BaLaGa2O6 (Fm-3m)

This crystal was derived from BaLaAl2O6 (Fm-3m; itself made from BaLaFe2O6 by substitution) by replacing Al by Ga.

Our DFT code relaxed the cell in r2SCAN, with our DFT code's soft PAW datasets, plane waves to 500 eV, Gaussian smearing of 0.1 eV. A copy was also relaxed with the hybrid HSE06 (our DFT code), PBEsol (our DFT code) and the machine-learned potential SevenNet-l3i5.

Computing times, on virtual CPUs of a shared AMD EPYC server
Method | k-points | One run
r2SCAN (our DFT code) | 7×7×7 | 24 s on 1 CPU
r2SCAN (VASP) | 7×7×7 | not given
PBEsol (our DFT code) | 7×7×7 | 16 s on 1 CPU
r2SCAN (our DFT code, second run) | 7×7×7 | 13 s on 1 CPU
OFR2 (VASP) | 7×7×7 | not given
HSE06 (our DFT code) | 7×7×7 | 29 s on 6 CPUs
SevenNet-l3i5 | n/a | under 1 s on 1 CPU
One run is the wall time to compute the 10-atom cell from scratch, at fixed geometry with those k-points, plus any analysis of its bands, orbitals and charges, which differs between methods.

A machine-learned potential finds that this structure, once disturbed, distorts and gains at least 21 meV per atom. HSE06 tends to make a metal's bands too wide and its moments too large, so a GGA is often nearer to measurement. The density of states is a broadened average over interpolated bands, and can be 20% or more from the value at the Fermi level itself.

The crystal is cubic (Fm-3m). Its primitive cell in fractional coordinates:
a, b, c = 5.567, 5.567, 5.567 Å; α, β, γ = 60°, 60°, 60°
O 0 0 0.5
O 0.5 0.5 0
O 0 0.5 0
O 0.5 0 0.5
O 0.5 0 0
O 0 0.5 0.5
Ga 0.75 0.75 0.75
Ga 0.25 0.25 0.25
Ba 0.5 0.5 0.5
La 0 0 0

Property | r2SCAN | HSE06 | PBEsol | SevenNet-l3i5
Formation energy (eV/atom) | −2.509 | −2.254 | −2.354 | −2.264
Volume per atom (Å³) | 12.20 | 12.15 | 12.05 | 12.59
Bulk modulus (GPa) | n/a | 167 | 164 | 153
Density of states at E_F (states/eV per atom) | 0.94 | 0.82 | 0.93 | n/a
Shear modulus (GPa) | n/a | n/a | 57 | 67
Debye temperature from elasticity (K) | n/a | n/a | 414 | 452
Highest phonon at Γ (cm⁻¹) | n/a | 731 | 714 | 680

It has no band gap in r2SCAN, and the states at the Fermi level are mainly O p. It has none in HSE06 either.

At 0 K, PBEsol finds it unstable, with imaginary vibration at the zone centre (down to 152i cm⁻¹).